Relaxed structures: KNa2VSe4

In KNa2VSe4, every K atom was replaced by Li, Ag or Cs. Each began in the structure of KNa2VSe4, and the atoms and the lattice relaxed within its symmetry.

KNa2VSe4 (I-42m), relaxed in PBEsol (VASP):
{"group": "I-42m", "cell": {"a": 7.453, "c": 8.273}, "sites": [["K", "2a", 0, 0, 0], ["Na", "4d", 0, 0.5, 0.25], ["Se", "8i", 0.1793, 0.1793, 0.3462], ["V", "2b", 0, 0, 0.5]]}

LiNa2VSe4 (I-42m), unstable to distortion according to a learned potential, relaxed in PBEsol (VASP):
{"group": "I-42m", "cell": {"a": 7.732, "c": 6.587}, "sites": [["Li", "2a", 0, 0, 0], ["Na", "4d", 0, 0.5, 0.25], ["Se", "8i", 0.1681, 0.1681, 0.2946], ["V", "2b", 0, 0, 0.5]]}

LiNa2VSe4 (I-42m), unstable to distortion according to a learned potential, relaxed in r2SCAN (VASP):
{"group": "I-42m", "cell": {"a": 7.786, "c": 6.708}, "sites": [["Li", "2a", 0, 0, 0], ["Na", "4d", 0, 0.5, 0.25], ["Se", "8i", 0.1661, 0.1661, 0.2956], ["V", "2b", 0, 0, 0.5]]}

AgNa2VSe4 (I-42m), unstable to distortion according to a learned potential, relaxed in PBEsol (VASP):
{"group": "I-42m", "cell": {"a": 7.839, "c": 6.221}, "sites": [["Ag", "2a", 0, 0, 0], ["Na", "4d", 0, 0.5, 0.25], ["Se", "8i", 0.1723, 0.1723, 0.293], ["V", "2b", 0, 0, 0.5]]}

AgNa2VSe4 (I-42m), unstable to distortion according to a learned potential, relaxed in r2SCAN (VASP):
{"group": "I-42m", "cell": {"a": 7.868, "c": 6.463}, "sites": [["Ag", "2a", 0, 0, 0], ["Na", "4d", 0, 0.5, 0.25], ["Se", "8i", 0.1706, 0.1706, 0.2979], ["V", "2b", 0, 0, 0.5]]}

CsNa2VSe4 (I-42m), relaxed in r2SCAN (VASP):
{"group": "I-42m", "cell": {"a": 7.488, "c": 9.105}, "sites": [["Cs", "2a", 0, 0, 0], ["Na", "4d", 0, 0.5, 0.25], ["Se", "8i", 0.1766, 0.1766, 0.3561], ["V", "2b", 0, 0, 0.5]]}

AgNa2VSe4 (I-42m), held on the lattice of KNa2VSe4, relaxed in HSE06 (VASP):
{"group": "I-42m", "cell": {"a": 7.472, "c": 8.562}, "sites": [["Ag", "2a", 0, 0, 0], ["Na", "4d", 0, 0.5, 0.25], ["Se", "8i", 0.1774, 0.1774, 0.3486], ["V", "2b", 0, 0, 0.5]]}

AgNa2VSe4 (I-42m), held on the lattice of KNa2VSe4, relaxed in PBEsol (VASP):
{"group": "I-42m", "cell": {"a": 7.453, "c": 8.273}, "sites": [["Ag", "2a", 0, 0, 0], ["Na", "4d", 0, 0.5, 0.25], ["Se", "8i", 0.1753, 0.1753, 0.336], ["V", "2b", 0, 0, 0.5]]}

AgNa2VSe4 (I-42m), held on the lattice of KNa2VSe4, relaxed in r2SCAN (VASP):
{"group": "I-42m", "cell": {"a": 7.451, "c": 8.455}, "sites": [["Ag", "2a", 0, 0, 0], ["Na", "4d", 0, 0.5, 0.25], ["Se", "8i", 0.1788, 0.1788, 0.3447], ["V", "2b", 0, 0, 0.5]]}
